LiCuAl2O4 (R-3m)

LiCuAl2O4 was built from CuAlO2 (R-3m) by making a 1 + 1 superlattice of Cu and Li (0001) planes.

How was it computed?
HSE06: hybrid DFT (VASP), gave the structure
r2SCAN: meta-GGA DFT (VASP), relaxed for itself
MACE-MPA-0: machine-learned potential, relaxed for itself
rSCAN: meta-GGA DFT (VASP), at the HSE06 geometry

Computing times, on virtual CPUs of a shared Intel Xeon server
Method | k-points | One run
HSE06 (VASP) | 5×5×5 | not given
r2SCAN (VASP) | 10×10×10 | not given
rSCAN (VASP) | 10×10×10 | not given
DD-RSH-CAM (VASP) | 6×6×6 | not given
MACE-MPA-0 | n/a | under 1 s on 1 CPU
PBEsol+DMFT (w2dynamics) | 14×14×14 | 15 min on 8 CPUs
One run is the wall time to compute the 8-atom cell from scratch, at fixed geometry with those k-points, plus any analysis of its bands, orbitals and charges, which differs between methods. One run of DD-RSH-CAM (VASP) leaves out the run for its permittivity. Semilocal runs correct the energies, forces and stresses of HSE06 (VASP) for a coarse k-mesh, and a single run's time leaves them out. DMFT's k-points and times are for primitive cells, which can have fewer atoms, and one run covers its bands and all the iterations of its loop.

A machine-learned potential finds that this structure, once disturbed, distorts and gains at least 103 meV per atom. The HSE06 k-mesh is coarse, which can put its gap about 0.05 eV off.

Where are the atoms?
Trigonal, R-3m (No. 166, hexagonal axes), with a = 2.858 Å, c = 33.316 Å
O 6c (0, 0, 0.0524), 6c (0, 0, 0.4440)
Al 6c (0, 0, 0.2514)
Li 3a (0, 0, 0)
Cu 3b (0, 0, 1/2)

Al has 6 O at 1.91 to 1.92 Å.

What is known of its stability?
At 0 K, PBEsol in the program VASP finds it unstable, with imaginary vibration at the zone centre (down to 231i cm⁻¹).

What does the calculation predict?
Property | HSE06 | r2SCAN | MACE-MPA-0 | rSCAN
Band gap (eV) | 3.30 | 2.17 | n/a | 2.15
Formation energy (eV/atom) | −2.440 | −2.562 | −2.414 | n/a
Volume per atom (Å³) | 9.82 | 9.81 | 10.14 | n/a
Harmonic-mean electron mass (m_e) | n/a | 0.572 | n/a | 0.563

In HSE06 the gap is indirect. The hybrid DD-RSH-CAM in the program VASP disagrees on the band gap, giving 4.68 eV. Dynamical mean-field theory (PBEsol+DMFT in w2dynamics; U = 9.4 eV and J = 0.98 eV on Cu d; a static U of 8 eV on O p) describes the paramagnet at 600 K. Such results depend on U and J, and a gap is typically 0.6 eV off. The paramagnet is an insulator, whose states are 61% Cu d just below the gap and 10% just above. It has a gap of about 4.5 eV and no large unscreened d moment.